Relaxed structures from a DFT study of Pt on Si's site in GeSi (F-43m)

They can include metastable forms and reference structures, such as a clean host or a free molecule. Learned potentials proposed many of the starting structures, and made any amorphous part.

A periodic cell (Ge27PtSi26), relaxed in r2SCAN:
54
Lattice="-8.3202 0 8.3202 0 8.3202 8.3202 -8.3202 8.3202 0" pbc="T T T"
Ge -2.765 5.527 2.767
Ge -8.289 5.639 2.757
Si -4.157 4.153 4.16
Si -6.868 6.978 4.174
Si -9.699 9.639 4.161
Ge -11.094 5.564 5.545
Ge -2.776 8.269 5.541
Ge -11.088 11.09 5.545
Ge -8.315 13.855 5.541
Ge -5.546 5.523 5.56
Ge -8.295 8.304 5.574
Ge -5.525 11.106 5.582
Si -6.938 4.109 6.937
Si -9.692 6.919 6.948
Si -4.167 6.917 6.941
Si -12.48 9.642 6.936
Si -9.702 12.475 6.937
Si -6.922 9.719 6.951
Ge -8.317 5.506 8.318
Ge -13.884 5.639 8.342
Ge -11.07 8.306 8.343
Ge -5.551 8.304 8.328
Ge -13.922 11.009 8.349
Ge -8.302 11.108 8.335
Ge -11.09 13.861 8.325
Si -9.692 4.107 9.699
Si -6.935 6.905 9.705
Pt -15.236 9.502 9.719
Si -9.69 9.719 9.713
Si -4.175 9.721 9.697
Si -12.493 12.423 9.713
Si -6.93 12.533 9.706
Si -9.686 15.322 9.663
Si -12.477 6.984 9.766
Ge -16.599 11.008 11.044
Ge -8.314 8.305 11.085
Ge -2.795 8.312 11.073
Ge -11.057 11.107 11.112
Ge -5.558 11.109 11.079
Ge -13.868 13.828 11.089
Ge -13.748 8.454 11.231
Si -9.683 12.555 12.448
Si -9.698 6.916 12.468
Si -6.941 9.72 12.46
Si -15.245 12.426 12.468
Si -12.493 15.238 12.461
Si -12.383 9.751 12.575
Ge -5.561 8.31 13.836
Ge -8.342 11.113 13.822
Si -9.813 9.76 15.141
Si -12.507 12.551 15.276
Si -15.298 15.314 15.255
Ge -8.424 8.516 16.511
Ge -11.13 11.112 16.617

A periodic cell (Ge27PtSi26, atomic moments summing to 1.1 μB), relaxed in r2SCAN:
54
Lattice="-8.3202 0 8.3202 0 8.3202 8.3202 -8.3202 8.3202 0" pbc="T T T"
Ge -2.783 5.553 2.777
Si -9.672 9.695 4.13
Si -4.162 4.159 4.154
Si -6.928 6.929 4.151
Ge -2.772 2.775 5.545
Ge -5.54 5.553 5.534
Ge -8.308 8.315 5.542
Ge -0.006 5.549 5.553
Si -6.948 4.18 6.922
Si -9.711 6.945 6.927
Si -4.154 6.939 6.925
Si -6.928 9.71 6.93
Si -9.701 12.476 6.937
Si -12.51 9.695 6.963
Ge -11.075 2.759 8.315
Ge -5.577 2.84 8.347
Ge -8.323 5.565 8.313
Ge -2.764 5.55 8.311
Ge -16.632 8.319 8.314
Ge -11.097 8.317 8.329
Ge -5.54 8.318 8.317
Ge -8.316 11.085 8.323
Ge -5.54 13.856 8.317
Si -9.709 4.176 9.689
Si -12.488 6.931 9.708
Si -6.93 6.941 9.707
Pt -15.259 9.708 9.699
Si -9.709 9.71 9.71
Si -4.152 9.71 9.703
Si -12.47 12.496 9.731
Si -6.932 12.48 9.706
Si -9.697 15.244 9.705
Ge -8.281 2.841 11.069
Ge -5.535 5.57 11.103
Ge -13.878 8.329 11.087
Ge -8.321 8.318 11.096
Ge -11.102 11.078 11.102
Ge -5.547 11.086 11.089
Ge -8.32 13.857 11.097
Ge -11.082 16.638 11.083
Si -9.711 6.938 12.485
Si -12.488 9.678 12.472
Si -6.934 9.71 12.482
Si -15.226 12.499 12.493
Si -9.707 12.469 12.485
Si -12.466 15.268 12.489
Ge -11.093 8.332 13.864
Ge -5.554 8.316 13.871
Ge -13.855 11.08 13.858
Ge -8.322 11.08 13.878
Ge -11.09 13.861 13.867
Si -9.695 9.68 15.258
Si -12.47 12.47 15.253
Si -15.251 15.24 15.255

A periodic cell (Ge27PtSi26, charge +2), relaxed in r2SCAN:
54
Lattice="-8.3202 0 8.3202 0 8.3202 8.3202 -8.3202 8.3202 0" pbc="T T T"
Ge -0.047 2.808 2.847
Ge -2.78 5.556 2.792
Ge -5.559 8.31 2.781
Si -4.178 4.155 4.141
Si -6.996 6.928 4.157
Si -9.729 9.648 4.188
Ge -2.775 2.813 5.544
Ge -5.532 5.567 5.521
Ge -2.771 8.298 5.543
Ge -0.017 5.56 5.565
Ge -8.329 8.307 5.582
Ge -5.545 11.071 5.574
Si -6.968 4.165 6.897
Si -9.715 6.905 6.938
Si -4.168 6.939 6.931
Si -12.456 9.647 6.906
Si -9.689 12.471 6.95
Si -6.936 9.695 6.951
Ge -5.496 2.813 8.244
Ge -8.31 5.545 8.319
Ge -2.768 5.555 8.293
Ge -11.076 8.306 8.323
Ge -5.548 8.309 8.326
Ge -8.321 11.074 8.332
Ge -2.771 11.068 8.319
Ge -5.543 13.827 8.322
Si -9.716 4.16 9.672
Si -12.492 6.924 9.664
Si -6.93 6.924 9.705
Si -9.705 9.692 9.711
Si -4.159 9.695 9.7
Pt -15.256 9.778 9.7
Si -12.465 12.478 9.744
Si -6.934 12.459 9.707
Si -9.698 15.242 9.748
Ge -5.55 5.548 11.093
Ge -8.315 8.306 11.084
Ge -2.79 8.308 11.089
Ge -11.091 11.065 11.096
Ge -5.545 11.075 11.08
Ge -8.324 13.83 11.092
Si -9.697 6.935 12.476
Si -12.488 9.708 12.488
Si -6.93 9.695 12.46
Si -15.21 12.482 12.512
Si -9.719 12.461 12.481
Si -12.469 15.228 12.476
Ge -5.539 8.308 13.831
Ge -8.317 11.07 13.84
Ge -11.093 13.847 13.866
Si -9.701 9.709 15.244
Si -12.464 12.462 15.255
Si -15.19 15.24 15.251
Ge -16.632 16.622 16.624

A periodic cell (Ge27PtSi26, charge -2), relaxed in r2SCAN:
54
Lattice="-8.3202 0 8.3202 0 8.3202 8.3202 -8.3202 8.3202 0" pbc="T T T"
Ge -5.536 2.775 2.78
Ge -2.765 5.536 2.775
Ge -8.314 5.572 2.78
Ge -11.042 8.325 2.758
Ge -5.548 8.337 2.796
Si -9.604 9.734 4.086
Si -4.14 4.161 4.175
Si -6.87 6.925 4.166
Ge -8.29 8.316 5.529
Ge -8.32 2.777 5.584
Ge -11.083 5.545 5.557
Ge -5.537 5.539 5.55
Ge -13.88 8.318 5.585
Ge -11.087 11.047 5.554
Ge -8.319 13.854 5.553
Si -6.927 4.192 6.948
Si -4.136 6.943 6.921
Si -9.715 6.977 6.933
Si -6.92 9.722 6.929
Si -9.713 12.477 6.932
Si -12.563 9.733 7.028
Ge -11.039 2.775 8.323
Ge -13.857 5.572 8.329
Ge -8.328 5.578 8.312
Ge -5.526 8.328 8.32
Ge -8.314 11.095 8.33
Ge -11.09 13.854 8.328
Ge -11.124 8.322 8.353
Ge -5.689 2.846 8.45
Si -9.667 4.178 9.723
Si -6.924 6.953 9.716
Pt -15.252 9.607 9.705
Si -9.718 9.723 9.722
Si -4.13 9.724 9.708
Si -12.5 12.503 9.717
Si -6.925 12.496 9.715
Si -9.691 15.248 9.651
Si -12.485 6.933 9.778
Ge -8.155 2.844 10.982
Ge -8.324 8.327 11.112
Ge -11.126 11.094 11.111
Ge -13.836 13.909 11.124
Si -9.72 6.942 12.504
Si -12.492 9.663 12.478
Si -6.93 9.722 12.502
Si -15.234 12.514 12.482
Si -9.695 12.478 12.478
Si -12.447 15.304 12.504
Ge -11.088 8.368 13.872
Ge -13.846 11.096 13.851
Si -9.682 9.667 15.268
Si -12.471 12.478 15.276
Si -15.301 15.237 15.257
Ge -8.314 8.33 16.617

A periodic cell (Ge27PtSi26, charge -1, atomic moments summing to 0.6 μB), relaxed in r2SCAN:
54
Lattice="-8.3202 0 8.3202 0 8.3202 8.3202 -8.3202 8.3202 0" pbc="T T T"
Ge -2.766 5.53 2.769
Ge -8.302 5.624 2.764
Si -9.659 9.685 4.121
Si -4.153 4.156 4.164
Si -6.866 6.959 4.174
Ge -11.092 5.563 5.549
Ge -2.774 8.312 5.546
Ge -11.093 11.069 5.548
Ge -8.318 13.852 5.542
Ge -5.546 5.529 5.556
Ge -8.296 8.315 5.551
Si -6.931 4.145 6.949
Si -4.157 6.929 6.932
Si -9.704 6.952 6.943
Si -6.923 9.727 6.939
Si -9.709 12.475 6.931
Si -12.527 9.684 6.981
Ge -11.097 2.793 8.305
Ge -8.326 5.539 8.314
Ge -13.88 5.624 8.338
Ge -11.096 8.32 8.348
Ge -5.544 8.318 8.321
Ge -8.309 11.107 8.334
Ge -11.096 13.854 8.325
Ge -13.975 11.066 8.406
Si -9.682 4.138 9.711
Si -6.933 6.928 9.707
Pt -15.24 9.511 9.72
Si -9.704 9.727 9.719
Si -4.16 9.727 9.699
Si -12.506 12.459 9.708
Si -6.933 12.526 9.71
Si -9.702 15.291 9.651
Si -12.476 6.964 9.774
Ge -16.539 11.063 11
Ge -8.321 8.317 11.095
Ge -2.77 8.32 11.074
Ge -11.088 11.113 11.111
Ge -5.556 11.107 11.085
Ge -13.858 13.864 11.103
Ge -13.78 8.395 11.198
Si -9.709 6.928 12.482
Si -12.425 9.725 12.538
Si -6.943 9.726 12.478
Si -15.25 12.462 12.464
Si -9.687 12.532 12.46
Si -12.482 15.271 12.479
Ge -5.569 8.319 13.866
Ge -13.848 11.113 13.878
Ge -8.336 11.114 13.859
Si -9.762 9.727 15.195
Si -15.31 15.284 15.25
Si -12.499 12.532 15.277
Ge -8.392 8.427 16.549

A periodic cell (Ge27PtSi26, charge +1, atomic moments summing to 0.6 μB), relaxed in r2SCAN:
54
Lattice="-8.3202 0 8.3202 0 8.3202 8.3202 -8.3202 8.3202 0" pbc="T T T"
Ge -5.551 5.551 0.009
Ge -2.779 5.547 2.778
Ge -8.309 5.551 2.768
Ge -8.34 11.085 2.79
Si -4.17 4.153 4.147
Si -6.937 6.942 4.157
Si -9.717 9.643 4.175
Ge -2.773 2.794 5.545
Ge -5.54 5.547 5.537
Ge -2.773 8.294 5.545
Ge -0.006 5.548 5.552
Ge -8.312 8.3 5.571
Ge -5.536 11.073 5.568
Si -6.955 4.144 6.913
Si -9.705 6.908 6.939
Si -4.165 6.928 6.935
Si -12.466 9.643 6.918
Si -6.931 9.699 6.946
Si -9.694 12.472 6.945
Ge -5.542 2.766 8.282
Ge -8.315 5.527 8.32
Ge -2.767 5.549 8.311
Ge -11.075 8.301 8.329
Ge -5.549 8.303 8.326
Ge -8.313 11.082 8.329
Ge -2.787 11.079 8.311
Si -9.712 4.138 9.684
Si -12.49 6.946 9.705
Si -6.932 6.914 9.706
Pt -15.249 9.686 9.706
Si -9.699 9.7 9.71
Si -4.166 9.7 9.702
Si -12.477 12.449 9.73
Si -6.933 12.481 9.706
Si -9.69 15.27 9.719
Ge -8.315 8.303 11.086
Ge -2.793 8.303 11.087
Ge -13.833 8.368 11.143
Ge -11.08 11.073 11.103
Ge -5.551 11.082 11.083
Ge -13.871 13.845 11.089
Si -9.701 6.927 12.474
Si -12.451 9.705 12.513
Si -6.935 9.7 12.466
Si -15.227 12.452 12.492
Si -9.705 12.488 12.471
Si -12.481 15.223 12.473
Ge -5.549 8.302 13.837
Ge -8.327 11.08 13.842
Ge -11.093 13.854 13.867
Si -9.74 9.716 15.213
Si -12.483 12.487 15.259
Si -15.236 15.264 15.258
Ge -8.355 8.386 16.586

A periodic cell (Ge27PtSi26, charge -2), relaxed in r2SCAN:
54
Lattice="-8.3202 0 8.3202 0 8.3202 8.3202 -8.3202 8.3202 0" pbc="T T T"
Si -6.928 6.987 4.025
Si -9.681 9.716 4.031
Si -4.178 4.223 4.123
Ge -0.041 5.467 5.427
Ge -2.823 2.755 5.478
Ge -5.525 5.681 5.471
Ge -8.335 8.319 5.462
Ge -8.253 2.784 5.601
Si -6.899 4.307 6.86
Si -9.751 6.968 6.872
Si -4.073 7.031 6.851
Si -12.591 9.714 6.937
Si -6.939 9.698 6.872
Si -9.741 12.445 6.883
Ge -8.471 16.119 8.142
Ge -5.725 2.847 8.336
Ge -2.879 5.464 8.26
Ge -8.353 5.609 8.271
Ge -11.161 8.32 8.287
Ge -5.532 8.319 8.269
Ge -8.345 11.057 8.276
Ge -5.494 13.771 8.287
Ge -11.015 2.781 8.362
Pt -15.712 9.685 9.241
Si -9.765 4.308 9.721
Si -12.6 6.992 9.694
Si -6.94 6.965 9.68
Si -9.751 9.699 9.681
Si -4.144 9.703 9.677
Si -12.542 12.419 9.691
Si -6.943 12.434 9.675
Si -9.797 15.037 9.712
Ge -14.145 8.506 10.806
Ge -8.283 2.856 10.902
Ge -11.088 16.587 11.041
Ge -5.562 5.539 11.059
Ge -11.154 5.683 11.096
Ge -8.351 8.321 11.087
Ge -11.178 11.015 11.101
Ge -5.534 11.076 11.082
Ge -8.332 13.771 11.123
Si -12.564 9.501 12.379
Si -15.253 12.424 12.406
Si -9.766 7.029 12.545
Si -6.938 9.704 12.473
Si -9.73 12.368 12.495
Si -12.483 15.233 12.457
Ge -13.842 11.016 13.765
Ge -11.099 13.816 13.84
Ge -13.9 16.585 13.852
Ge -10.951 8.599 13.984
Si -15.226 15.036 15.144
Si -12.444 12.368 15.21
Si -9.199 9.862 15.735

A periodic cell (Ge64PtSi63), relaxed in r2SCAN:
128
Lattice="-11.0936 0 11.0936 0 11.0936 11.0936 -11.0936 11.0936 0" pbc="T T T"
Ge -2.763 5.522 2.768
Ge -8.324 5.57 2.769
Ge -11.071 8.391 2.758
Si -12.461 12.441 4.145
Si -4.158 4.152 4.159
Si -6.929 6.941 4.165
Si -9.662 9.747 4.168
Ge -5.546 5.542 5.546
Ge -11.094 5.575 5.532
Ge -13.864 8.337 5.544
Ge -2.769 8.302 5.54
Ge -13.855 13.865 5.54
Ge -11.086 16.618 5.538
Ge -8.312 8.323 5.559
Ge -11.077 11.089 5.562
Ge -5.498 11.085 5.596
Ge -8.298 13.873 5.574
Si -6.935 4.155 6.934
Si -9.7 6.931 6.94
Si -4.159 6.923 6.935
Si -12.474 9.71 6.942
Si -6.926 9.708 6.946
Si -15.251 12.461 6.938
Si -9.698 12.488 6.946
Si -12.476 15.248 6.936
Ge -8.326 5.525 8.328
Ge -13.871 5.56 8.317
Ge -16.645 8.337 8.324
Ge -11.09 8.315 8.323
Ge -5.553 8.302 8.326
Ge -13.856 11.096 8.335
Ge -8.318 11.091 8.331
Ge -2.824 11.085 8.268
Ge -16.649 13.867 8.332
Ge -11.084 13.874 8.33
Ge -5.55 13.874 8.322
Ge -13.864 16.638 8.324
Si -9.727 4.126 9.712
Si -12.479 6.936 9.71
Si -6.937 6.91 9.711
Si -15.25 9.71 9.716
Si -9.705 9.701 9.714
Si -4.17 9.708 9.698
Si -18.046 12.441 9.722
Si -12.472 12.494 9.717
Si -6.935 12.488 9.713
Si -15.253 15.248 9.711
Si -9.705 15.274 9.714
Si -12.481 18.038 9.706
Ge -11.098 5.535 11.087
Ge -16.654 5.575 11.093
Ge -13.867 8.316 11.098
Ge -8.32 8.304 11.094
Ge -2.768 8.341 11.087
Ge -19.433 8.392 11.114
Ge -16.632 11.092 11.112
Ge -11.091 11.092 11.097
Ge -5.552 11.091 11.094
Ge -19.478 13.805 11.123
Ge -13.86 13.874 11.105
Ge -8.322 13.877 11.097
Ge -16.651 16.616 11.102
Ge -11.088 16.662 11.1
Si -12.461 20.867 12.446
Si -12.464 4.12 12.46
Si -15.25 6.932 12.488
Si -9.708 6.916 12.48
Si -12.475 9.701 12.482
Si -6.939 9.702 12.478
Si -18.034 9.758 12.526
Pt -20.79 12.299 12.49
Si -15.245 12.489 12.489
Si -9.706 12.486 12.481
Si -4.17 12.492 12.472
Si -18.055 15.204 12.498
Si -12.474 15.274 12.483
Si -6.939 15.274 12.479
Si -15.254 18.032 12.477
Si -9.707 18.065 12.48
Ge -22.145 13.805 13.817
Ge -16.637 8.33 13.875
Ge -11.094 8.304 13.866
Ge -5.546 8.319 13.865
Ge -13.859 11.092 13.868
Ge -8.321 11.092 13.866
Ge -2.785 11.094 13.853
Ge -16.62 13.871 13.889
Ge -11.091 13.877 13.864
Ge -5.554 13.875 13.859
Ge -19.411 16.628 13.871
Ge -13.852 16.669 13.868
Ge -19.303 11.21 14.001
Si -12.476 6.909 15.25
Si -9.71 9.702 15.248
Si -6.939 12.492 15.247
Si -20.782 15.209 15.236
Si -9.709 15.274 15.247
Si -18.03 18.03 15.25
Si -12.461 18.078 15.235
Si -15.259 20.806 15.249
Si -15.243 9.709 15.261
Si -12.477 12.489 15.251
Si -15.239 15.281 15.254
Si -17.923 12.499 15.362
Ge -8.322 8.318 16.639
Ge -11.095 11.092 16.633
Ge -5.553 11.1 16.633
Ge -13.868 13.874 16.635
Ge -8.327 13.876 16.631
Ge -16.638 16.655 16.643
Si -12.489 9.708 18.015
Si -15.255 12.492 18.026
Si -9.716 12.492 18.014
Si -18.025 15.282 18.046
Si -12.487 15.283 18.003
Si -20.804 18.03 18.024
Si -15.254 18.047 18.027
Si -18.031 20.805 18.019
Ge -11.101 8.335 19.411
Ge -8.334 11.092 19.396
Ge -11.118 13.879 19.381
Ge -19.414 16.67 19.429
Si -12.589 12.51 20.687
Si -15.275 15.281 20.796
Si -18.047 18.078 20.82
Si -20.836 20.858 20.806
Ge -11.198 11.251 22.063
Ge -13.893 13.877 22.163

A periodic cell (Ge64PtSi63, charge -2), relaxed in r2SCAN:
128
Lattice="-11.0936 0 11.0936 0 11.0936 11.0936 -11.0936 11.0936 0" pbc="T T T"
Ge -13.816 11.087 2.744
Ge -11.084 8.338 2.77
Ge -5.541 8.3 2.77
Ge -8.317 11.085 2.812
Si -12.375 12.492 4.068
Si -4.145 4.153 4.156
Si -6.928 6.919 4.165
Si -9.654 9.678 4.17
Ge -5.54 5.526 5.548
Ge -13.861 8.323 5.545
Ge -11.066 11.081 5.515
Ge -13.823 13.845 5.508
Ge -11.094 5.546 5.554
Ge -8.32 8.291 5.561
Ge -16.631 11.089 5.55
Ge -11.088 16.642 5.556
Si -6.936 4.154 6.942
Si -9.696 6.926 6.943
Si -4.16 6.927 6.933
Si -12.469 9.723 6.92
Si -6.93 9.703 6.926
Si -15.253 12.486 6.935
Si -9.7 12.482 6.914
Si -12.475 15.246 6.927
Ge -11.102 2.765 8.349
Ge -13.864 5.546 8.324
Ge -8.325 5.547 8.315
Ge -16.643 8.323 8.325
Ge -11.091 8.325 8.31
Ge -5.547 8.321 8.323
Ge -13.873 11.09 8.32
Ge -8.318 11.096 8.312
Ge -11.089 13.855 8.314
Ge -13.875 16.618 8.317
Ge -11.094 19.382 8.306
Ge -16.683 13.845 8.362
Si -9.711 4.187 9.704
Si -6.932 6.928 9.705
Si -12.488 6.959 9.703
Si -15.277 9.725 9.722
Si -9.701 9.709 9.704
Si -4.149 9.704 9.703
Si -12.484 12.481 9.707
Si -6.923 12.48 9.701
Si -15.266 15.245 9.712
Si -9.707 15.25 9.702
Si -12.486 18.008 9.702
Si -18.131 12.491 9.802
Ge -13.822 2.762 11.089
Ge -16.631 5.545 11.093
Ge -11.109 5.567 11.078
Ge -19.42 8.339 11.102
Ge -13.882 8.328 11.097
Ge -8.318 8.318 11.096
Ge -16.686 11.087 11.123
Ge -11.094 11.092 11.095
Ge -5.533 11.096 11.094
Ge -13.878 13.855 11.101
Ge -8.315 13.863 11.092
Ge -16.64 16.635 11.101
Ge -11.089 16.632 11.099
Ge -13.871 19.392 11.096
Ge -8.462 2.843 11.206
Si -12.464 20.783 12.424
Si -12.455 4.171 12.486
Si -15.245 6.927 12.492
Si -9.706 6.931 12.481
Si -18.042 9.695 12.54
Si -12.486 9.71 12.486
Si -6.925 9.71 12.478
Pt -20.802 12.377 12.48
Si -15.28 12.482 12.488
Si -9.705 12.482 12.482
Si -4.132 12.481 12.474
Si -12.488 15.249 12.48
Si -6.924 15.249 12.482
Si -18.046 15.27 12.482
Si -15.26 18.021 12.473
Si -9.706 18.032 12.482
Ge -10.943 2.844 13.765
Ge -13.863 5.54 13.859
Ge -11.092 8.319 13.868
Ge -13.879 11.097 13.869
Ge -8.316 11.093 13.87
Ge -16.678 13.859 13.876
Ge -11.096 13.863 13.872
Ge -5.533 13.855 13.862
Ge -13.872 16.639 13.871
Ge -8.322 16.631 13.864
Ge -19.394 16.668 13.889
Ge -16.62 19.424 13.869
Si -15.265 15.243 15.248
Si -12.47 18.033 15.245
Si -15.226 20.821 15.241
Si -12.481 6.928 15.255
Si -15.265 9.704 15.258
Si -9.708 9.709 15.26
Si -18.026 12.433 15.264
Si -12.489 12.481 15.262
Si -6.926 12.482 15.257
Si -9.705 15.25 15.261
Si -20.79 15.286 15.263
Si -18.013 18.056 15.265
Ge -13.866 8.321 16.638
Ge -16.633 11.103 16.65
Ge -11.093 11.096 16.649
Ge -19.401 13.863 16.618
Ge -8.323 13.855 16.649
Ge -16.638 16.64 16.643
Ge -13.88 13.863 16.654
Ge -19.412 19.421 16.657
Si -12.483 9.703 18.034
Si -15.253 12.449 18.028
Si -9.711 12.482 18.049
Si -18.027 15.245 18.026
Si -12.475 15.244 18.035
Si -20.806 18.02 18.021
Si -15.251 18.031 18.03
Si -18.034 20.818 18.045
Ge -13.874 11.102 19.403
Ge -16.621 13.862 19.407
Ge -19.409 16.64 19.412
Ge -19.441 22.174 19.45
Si -12.477 12.428 20.794
Si -15.236 15.241 20.812
Si -18.033 18.034 20.814
Si -20.852 20.766 20.792
Ge -11.096 11.078 22.15

A periodic cell (Ge64PtSi63, charge -1, atomic moments summing to 0.6 μB), relaxed in r2SCAN:
128
Lattice="-11.0936 0 11.0936 0 11.0936 11.0936 -11.0936 11.0936 0" pbc="T T T"
Ge -2.767 5.53 2.766
Ge -8.325 5.557 2.77
Ge -5.538 8.312 2.776
Ge -11.077 8.372 2.762
Si -12.417 12.466 4.105
Si -4.154 4.154 4.159
Si -6.93 6.933 4.165
Si -9.656 9.714 4.172
Ge -5.547 0.002 5.544
Ge -5.547 5.537 5.548
Ge -11.095 5.563 5.543
Ge -13.862 8.332 5.543
Ge -2.772 8.312 5.543
Ge -11.072 11.086 5.54
Ge -13.839 13.855 5.522
Ge -11.087 16.63 5.546
Ge -8.316 8.308 5.562
Ge -5.517 11.092 5.578
Si -6.937 4.155 6.94
Si -9.698 6.928 6.943
Si -4.161 6.925 6.934
Si -12.473 9.718 6.932
Si -6.929 9.708 6.938
Si -15.253 12.475 6.935
Si -9.7 12.488 6.93
Si -12.477 15.249 6.929
Ge -8.328 5.534 8.324
Ge -13.868 5.555 8.32
Ge -16.644 8.331 8.326
Ge -11.09 8.322 8.316
Ge -5.551 8.312 8.324
Ge -0.004 8.311 8.313
Ge -13.865 11.095 8.328
Ge -8.32 11.096 8.323
Ge -2.807 11.091 8.287
Ge -16.668 13.855 8.348
Ge -11.087 13.868 8.321
Ge -13.87 16.628 8.321
Si -9.721 4.155 9.713
Si -6.936 6.919 9.708
Si -12.484 6.95 9.705
Si -15.262 9.719 9.719
Si -9.704 9.706 9.71
Si -4.163 9.707 9.702
Si -12.479 12.49 9.711
Si -6.931 12.486 9.707
Si -15.261 15.247 9.712
Si -9.706 15.264 9.709
Si -12.485 18.023 9.704
Si -18.09 12.465 9.765
Ge -16.645 5.562 11.093
Ge -11.106 5.553 11.082
Ge -13.874 8.323 11.098
Ge -8.32 8.311 11.095
Ge -2.774 8.32 11.092
Ge -19.429 8.371 11.11
Ge -16.656 11.09 11.119
Ge -11.093 11.095 11.095
Ge -5.545 11.095 11.094
Ge -13.869 13.868 11.103
Ge -8.319 13.872 11.095
Ge -16.648 16.626 11.103
Ge -11.089 16.649 11.1
Ge -8.43 2.767 11.169
Si -12.466 20.829 12.433
Si -12.461 4.147 12.473
Si -15.246 6.928 12.49
Si -9.708 6.923 12.48
Si -18.031 9.724 12.534
Si -12.479 9.706 12.484
Si -6.934 9.707 12.478
Pt -20.79 12.312 12.492
Si -15.261 12.488 12.49
Si -9.707 12.485 12.481
Si -4.152 12.488 12.472
Si -18.053 15.235 12.489
Si -12.481 15.264 12.483
Si -6.932 15.263 12.482
Si -15.258 18.026 12.475
Si -9.708 18.052 12.481
Ge -2.758 11.092 13.846
Ge -22.091 13.863 13.781
Ge -11.093 8.311 13.867
Ge -13.867 11.095 13.868
Ge -8.32 11.094 13.868
Ge -16.647 13.869 13.884
Ge -11.094 13.872 13.868
Ge -5.544 13.866 13.862
Ge -19.404 16.646 13.88
Ge -13.862 16.657 13.871
Ge -16.633 19.417 13.866
Ge -19.336 11.138 13.966
Si -20.79 15.245 15.245
Si -12.464 18.06 15.238
Si -15.245 20.813 15.245
Si -12.48 6.919 15.253
Si -15.252 9.707 15.259
Si -9.71 9.706 15.253
Si -17.967 12.47 15.32
Si -12.482 12.486 15.256
Si -6.935 12.488 15.252
Si -15.25 15.264 15.253
Si -9.707 15.264 15.255
Si -18.023 18.043 15.257
Ge -8.322 8.323 16.647
Ge -11.095 11.095 16.642
Ge -19.396 13.871 16.644
Ge -13.874 13.869 16.645
Ge -8.326 13.867 16.642
Ge -16.638 16.65 16.643
Si -12.486 9.706 18.024
Si -15.255 12.472 18.027
Si -9.716 12.489 18.032
Si -18.026 15.267 18.036
Si -12.482 15.266 18.017
Si -20.806 18.025 18.023
Si -15.253 18.042 18.028
Si -18.034 20.811 18.032
Ge -8.341 11.088 19.421
Ge -16.635 13.869 19.411
Ge -11.114 13.873 19.411
Ge -19.411 16.657 19.423
Si -12.544 12.475 20.733
Si -15.26 15.264 20.802
Si -18.042 18.061 20.819
Si -20.846 20.816 20.798
Ge -11.16 11.169 22.096
Ge -13.863 13.871 22.171
